Relaxed structures: LaNiC2

In LaNiC2, every La atom was replaced by Y or Lu. Each began in the structure of LaNiC2, and the atoms and the lattice relaxed within its symmetry.

LuNiC2 (Amm2), relaxed in PBE (VASP):
{"group": "Amm2", "cell": {"a": 3.482, "b": 4.495, "c": 5.963}, "sites": [["C", "4e", 0.5, 0.1531, 0.3009], ["Lu", "2a", 0, 0, 0.0008], ["Ni", "2b", 0.5, 0, 0.6123]]}

LuNiC2 (Amm2), held on the lattice of LaNiC2, relaxed in PBEsol (our DFT code):
{"group": "Amm2", "cell": {"a": 3.951, "b": 4.525, "c": 6.034}, "sites": [["C", "4e", 0.5, 0.1513, 0.2994], ["Lu", "2a", 0, 0, 0.0003], ["Ni", "2b", 0.5, 0, 0.6159]]}

LuNiC2 (Amm2), held on the lattice of LaNiC2, relaxed in PBE (VASP):
{"group": "Amm2", "cell": {"a": 3.991, "b": 4.571, "c": 6.142}, "sites": [["C", "4e", 0.5, 0.1494, 0.2994], ["Lu", "2a", 0, 0, 0.999], ["Ni", "2b", 0.5, 0, 0.6172]]}
